Relaxed structures: WMo2S3Se3

In WMo2S3Se3, one Se atom in 9 (next to 3 Mo) was replaced by As, Br or Sb. All runs used one cell of 27 atoms, in which the atoms and the lattice relaxed.

WMo2S3Se3 (Cm), relaxed in PBE+D3(BJ) (VASP):
{"group": "Cm", "cell": {"a": 12.483, "b": 3.218, "c": 9.661, "beta": 121.14}, "sites": [["Mo", "2a", 0.3297, 0, 0.6686], ["Mo", "2a", 0.496, 0.5, 0.0008], ["S", "2a", 0.1078, 0, 0.4728], ["S", "2a", 0.2749, 0.5, 0.8067], ["S", "2a", 0.4411, 0, 0.1395], ["Se", "2a", 0.0082, 0, 0.7483], ["Se", "2a", 0.1747, 0.5, 0.0807], ["Se", "2a", 0.3416, 0, 0.4149], ["W", "2a", 0.162, 0.5, 0.3336]]}

As substituting for Se (next to 3 Mo) in WMo2S3Se3 (Cm), 1 in 9, relaxed in PBE+D3(BJ) (VASP):
27
Lattice="6.1349 -4.8439 0.0719 -6.1349 -4.8439 -0.0719 -1.1782 4.8439 -8.3052" pbc="T T T"
Mo -1.233 -1.621 -8.296
Mo -1.242 1.615 -8.303
Mo 4.902 0.006 -8.224
Se -5.555 -1.619 -7.698
Se 0.588 -3.229 -7.619
Se 0.58 0.005 -7.626
S -2.61 -3.229 -7.163
S -2.609 -0.008 -7.164
S 3.526 -1.606 -7.093
W -0.844 -3.229 -5.541
W 5.284 -1.613 -5.463
W -0.851 -0.001 -5.535
Se -5.164 -3.229 -4.916
Se 0.974 -4.84 -4.835
Se 0.974 -1.619 -4.835
S -2.215 -4.839 -4.402
S -2.215 -1.62 -4.402
S 3.921 -3.229 -4.315
Mo -0.455 -4.84 -2.749
Mo 5.687 -3.229 -2.679
Mo -0.455 -1.619 -2.749
Se 1.365 -6.446 -2.072
Se -4.769 -4.856 -2.144
As 1.4 -3.229 -2.075
S -1.819 -6.468 -1.619
S -1.819 -3.229 -1.622
S 4.316 -4.834 -1.547

Br substituting for Se (next to 3 Mo) in WMo2S3Se3 (Cm), 1 in 9, relaxed in PBE+D3(BJ) (VASP):
27
Lattice="6.2632 -4.8214 0.0481 -6.2632 -4.8214 -0.0481 -1.1712 4.8214 -8.2615" pbc="T T T"
Mo -1.223 1.607 -8.237
Se 0.587 -3.214 -7.58
Se -5.652 -1.598 -7.62
Se 0.611 -0.009 -7.572
S -2.615 -3.214 -7.122
S 3.635 -1.619 -7.071
S -2.629 0.012 -7.119
W -0.848 -3.214 -5.485
W 5.419 -1.606 -5.458
W -0.845 -0.001 -5.507
Se -5.272 -3.214 -4.871
Se 0.991 -4.829 -4.83
Se 0.991 -1.6 -4.83
S -2.236 -4.829 -4.358
S -2.236 -1.599 -4.358
S 4.032 -3.214 -4.322
Mo -0.453 -4.843 -2.742
Mo 5.816 -3.214 -2.686
Mo -0.453 -1.585 -2.742
Se 1.392 -6.442 -2.066
Se -4.871 -4.808 -2.114
Br 1.474 -3.214 -2.078
S -1.847 -6.425 -1.621
S 4.416 -4.825 -1.573
S -1.815 -3.214 -1.614
Mo -0.066 -6.413 -0.003
Mo 6.197 -4.837 0.045

Sb substituting for Se (next to 3 Mo) in WMo2S3Se3 (Cm), 1 in 9, relaxed in PBE+D3(BJ) (VASP):
27
Lattice="6.1879 -4.8568 0.0634 -6.1879 -4.8568 -0.0634 -1.1768 4.8568 -8.3282" pbc="T T T"
Mo -1.24 -1.627 -8.315
Mo 4.948 0.008 -8.251
Mo -1.248 1.619 -8.297
Se -5.614 -1.615 -7.694
Se 0.579 -3.238 -7.636
Se 0.574 -0.004 -7.631
S -2.62 -3.238 -7.182
S -2.621 -0.011 -7.184
S 3.567 -1.608 -7.12
W -0.857 -3.238 -5.556
W 5.323 -1.616 -5.485
W -0.865 -0.003 -5.549
Se 0.963 -4.857 -4.859
Se -5.23 -3.238 -4.922
Se 0.963 -1.618 -4.859
S -2.23 -4.851 -4.417
S -2.23 -1.625 -4.417
S 3.97 -3.238 -4.338
Mo -0.467 -4.875 -2.77
Mo -0.467 -1.601 -2.77
Mo 5.734 -3.238 -2.694
Se 1.361 -6.478 -2.073
Se -4.826 -4.855 -2.137
Sb 1.622 -3.238 -2.109
S -1.821 -6.488 -1.622
S 4.367 -4.845 -1.559
S -1.79 -3.238 -1.631
